TiPd7Cu4 (P-3m1)

The starting structure is a calculated one from the Alexandria database (agm006076234).

The geometry is from r2SCAN (our DFT code, 500 eV cutoff) under symmetry constraints. Single-point runs followed with the hybrid HSE06 (our DFT code). Values from PBEsol (our DFT code) and the machine-learned potential MACE-MPA-0 follow a separate relaxation.

Computing times, on virtual CPUs of a shared AMD EPYC server
Method | k-points | One run
r2SCAN (our DFT code) | 9×9×3 | 63 s on 1 CPU
r2SCAN (VASP) | 9×9×3 | not given
PBEsol (our DFT code) | 9×9×3 | 43 s on 1 CPU
r2SCAN+SOC (our DFT code) | 9×9×3 | 78 s on 2 CPUs
HSE06 (our DFT code) | 9×9×3 | 42 s on 12 CPUs
MACE-MPA-0 | n/a | under 1 s on 1 CPU
PBEsol+DMFT (w2dynamics) | 10×10×4 | not given
One run is the wall time to compute the 12-atom cell from scratch, at fixed geometry with those k-points, plus any analysis of its bands, orbitals and charges, which differs between methods. DMFT's k-points and times are for primitive cells, which can have fewer atoms, and one run covers its bands and all the iterations of its loop.

HSE06 tends to make a metal's bands too wide and its moments too large, so a GGA is often nearer to measurement. The density of states is a broadened average over interpolated bands, and can be 20% or more from the value at the Fermi level itself.

Trigonal, P-3m1 (No. 164), with a = 4.285 Å, c = 10.485 Å
Ti 1a (0, 0, 0)
Cu 2d (2/3, 1/3, 0.4074), 2d (2/3, 1/3, 0.1708)
Pd 1b (0, 0, 1/2), 2c (0, 0, 0.2374), 2d (1/3, 2/3, 0.0830), 2d (1/3, 2/3, 0.3491)

Method | Formation energy (eV/atom) | Volume per atom (Å³) | Density of states within 0.4 eV of E_F (states/eV per atom) | Highest phonon at Γ (cm⁻¹)
r2SCAN | −0.237 | 13.90 | 0.59 | n/a
HSE06 | n/a | n/a | 0.36 | n/a
PBEsol | −0.218 | 13.62 | 0.67 | 245
MACE-MPA-0 | −0.239 | 14.34 | n/a | 234

It has no band gap in r2SCAN. It has none in HSE06 either. Dynamical mean-field theory (PBEsol+DMFT in w2dynamics; U = 5.1 eV and J = 0.7 eV on Pd d; U = 3.7 eV and J = 0.57 eV on Ti d) describes the paramagnet at 600 K. Such results depend on U and J. The paramagnet is a Fermi liquid. It has a mass enhancement of 1.1 and no large unscreened d moment.

At 0 K, PBEsol finds almost no stiffness against one strain.